Relaxed structures: SrCu2O3

The amount of Co in SrCu2O3 was varied, by putting it in place of one Cu atom in cells of 36, 24 and 12 atoms. In each cell the atoms and the lattice relaxed.

Co substituting for Cu in SrCu2O3 (Cmmm), 8.33% Co, spin-polarized, relaxed in r2SCAN (doubtful: the cells may be in different spin or electronic states, so their differences needn't come from the stated change):
36
Lattice="-3.9394 0 7.0061 5.9092 -5.7486 0 5.9092 5.7486 0" pbc="T T T"
O 5.92 -0.01 1.75
Cu 5.893 1.89 1.75
O 3.945 1.953 1.749
Cu 3.956 -3.858 1.753
O 5.904 -3.796 1.754
O 7.879 -1.975 1.752
Co 1.97 -1.9 1.752
O 3.835 -1.946 1.752
Cu 5.903 -1.902 1.753
O 1.97 -0.03 1.752
O 9.838 -0.01 1.753
Cu 1.97 1.894 1.752
O 7.879 2.011 1.752
Cu 3.946 3.847 1.75
O 6.014 3.802 1.751
Sr -0.019 0.008 3.517
Sr 3.957 0.018 3.522
Sr 7.879 -0.017 3.508
O 1.97 -3.8 5.24
O 3.94 -1.953 5.245
Cu 1.973 -1.899 5.242
O 1.972 0.007 5.245
Cu 3.939 -3.847 5.253
O 0 -1.956 5.255
Cu 5.909 -1.905 5.255
O -1.971 0.007 5.264
O 5.909 -0.004 5.255
Cu 1.971 1.902 5.256
O 3.939 1.948 5.269
Cu 5.909 1.906 5.255
O 0 1.958 5.255
O 1.969 3.796 5.264
Cu 3.937 3.849 5.267
Sr 0.019 0.008 6.992
Sr 3.939 -0.017 7.001
Sr 7.861 0.018 6.987

Co substituting for Cu in SrCu2O3 (Cmmm), 8.33% Co, spin-polarized, relaxed in PBEsol:
36
Lattice="-3.9259 0 6.9724 5.8889 -5.7044 0 5.8889 5.7044 0" pbc="T T T"
Cu 3.936 -3.834 1.743
O 5.878 -3.773 1.744
O 7.852 -1.965 1.743
Co 1.963 -1.874 1.743
O 3.785 -1.945 1.743
Cu 5.877 -1.892 1.746
O 1.963 -0.024 1.743
O 5.913 -0.02 1.744
O 9.79 -0.02 1.743
Cu 1.963 1.869 1.743
O 3.937 1.931 1.743
Cu 5.879 1.871 1.744
O 7.852 1.989 1.743
Cu 3.938 3.812 1.741
O 6.03 3.76 1.743
Sr -0.013 0.014 3.501
Sr 3.937 0.019 3.504
Sr 7.854 -0.016 3.488
O 1.962 -3.763 5.218
Cu 3.924 -3.814 5.226
O 0 -1.933 5.229
Cu 1.963 -1.879 5.209
O 3.927 -1.932 5.218
Cu 5.889 -1.88 5.229
O -1.962 0.008 5.237
O 1.962 0.008 5.222
O 5.889 0.005 5.229
O 0 1.943 5.229
Cu 1.965 1.891 5.232
O 3.927 1.942 5.24
Cu 5.889 1.889 5.229
O 1.962 3.772 5.241
Cu 3.926 3.826 5.249
Sr 0.013 0.014 6.957
Sr 3.924 -0.016 6.97
Sr 7.841 0.019 6.955

Co substituting for Cu in SrCu2O3 (Cmmm), 8.33% Co, spin-polarized, relaxed in HSE06:
36
Lattice="-3.9414 0 7.0219 5.9118 -5.8055 -0.0001 5.9118 5.8055 -0.0001" pbc="T T T"
Sr 7.881 -0.006 0.01
Cu 3.952 -3.889 1.755
O 5.907 -3.838 1.754
O 3.96 -1.986 1.756
O 7.882 -1.995 1.755
Co 1.971 -1.935 1.755
Cu 5.908 -1.932 1.755
O 1.971 0.006 1.755
O 5.906 -0.003 1.755
O 9.859 -0.003 1.755
Cu 1.971 1.923 1.755
Cu 5.901 1.917 1.756
O 3.946 1.967 1.757
O 7.882 1.957 1.755
O 5.893 3.819 1.755
Cu 3.945 3.874 1.755
Sr -0.012 0.011 3.519
Sr 3.951 0.012 3.516
Sr 7.884 -0.006 3.5
Cu 3.933 -3.874 5.266
O 1.977 -3.822 5.262
O 0 -1.988 5.266
O 3.934 -1.973 5.26
Cu 1.977 -1.919 5.257
Cu 5.912 -1.92 5.266
O -1.97 0.007 5.269
O 1.969 0.007 5.264
O 5.912 0.005 5.266
Cu 1.978 1.931 5.267
Cu 5.912 1.931 5.266
O 0 1.999 5.266
O 3.934 1.983 5.27
O 1.978 3.833 5.272
Cu 3.935 3.886 5.275
Sr 1.961 -5.794 7.016
Sr 0.011 0.011 7.014

Co substituting for Cu in SrCu2O3 (Cmmm), 12.5% Co, spin-polarized, relaxed in r2SCAN (doubtful: the cells may be in different spin or electronic states, so their differences needn't come from the stated change):
24
Lattice="-1.9742 5.7451 3.5007 -1.9742 -5.7451 3.5007 7.8966 0 -0.0001" pbc="T T T"
O 3.84 -1.937 1.744
O 3.946 1.937 1.74
O 0.109 -1.937 1.756
Co 1.974 -1.9 1.75
Cu 5.922 -1.895 1.75
O 1.974 -0.034 1.75
O 5.922 -0.002 1.75
O 0.002 1.937 1.761
Cu 1.974 1.891 1.75
Cu 5.922 1.899 1.75
Sr -0.016 0.003 3.512
Sr 3.965 0.012 3.517
Cu 1.975 -1.91 5.243
O 1.962 -0.007 5.242
Cu 1.988 1.901 5.242
O 0 -1.968 5.251
O 3.948 -1.955 5.251
Cu -1.975 -1.91 5.259
O -1.962 -0.007 5.26
Cu -1.988 1.901 5.26
O 0 2 5.251
O 3.948 1.964 5.251
Sr 0.016 0.003 6.99
Sr 3.932 0.012 6.985

Co substituting for Cu in SrCu2O3 (Cmmm), 25% Co, spin-polarized, relaxed in r2SCAN (doubtful):
12
Lattice="3.9363 -0.0004 3.4947 -3.9363 0.0004 3.4947 1.9686 -5.7886 0" pbc="T T T"
Cu -0.007 -3.877 1.747
O 1.964 -3.825 1.747
O 0.039 -1.974 1.747
Co 1.968 -1.925 1.747
Sr -1.968 -5.77 3.494
Sr 1.968 -5.77 3.495
O 3.932 -5.783 5.242
Cu 0.009 -3.88 5.242
O 1.972 -3.819 5.242
O -0.036 -1.975 5.242
Cu 1.964 -1.912 5.242
O -1.961 -0.012 5.242

Co substituting for Cu in SrCu2O3 (Cmmm), 25% Co, spin-polarized, relaxed in PBEsol:
12
Lattice="4.0239 -0.0088 3.468 -4.0239 0.0088 3.468 2.0246 -5.6303 0" pbc="T T T"
Cu 0.003 -3.771 1.734
O 1.97 -3.694 1.734
O 0.2 -1.91 1.734
Co 2.015 -1.863 1.734
O -2.006 -0.01 1.734
O 1.979 -0.019 1.734
Sr -1.997 -5.613 3.467
Sr 2.026 -5.622 3.469
Cu 0.049 -3.759 5.202
O 2.083 -3.732 5.202
O -0.202 -1.91 5.202
Cu 2.005 -1.87 5.202

Co substituting for Cu in SrCu2O3 (Cmmm), 25% Co, spin-polarized, relaxed in HSE06:
12
Lattice="3.9418 0.0002 3.5101 -3.9418 -0.0002 3.5101 1.9704 -5.8205 0" pbc="T T T"
Cu -0.007 -3.896 1.755
O 1.967 -3.864 1.755
O -0.008 -1.987 1.755
Co 1.971 -1.935 1.755
Sr -1.971 -5.802 3.512
Sr 1.97 -5.802 3.508
O 0.007 -5.812 5.265
O 3.933 -5.814 5.265
Cu 0.008 -3.893 5.265
O 1.972 -3.841 5.265
O 0.01 -1.989 5.265
Cu 1.97 -1.927 5.265
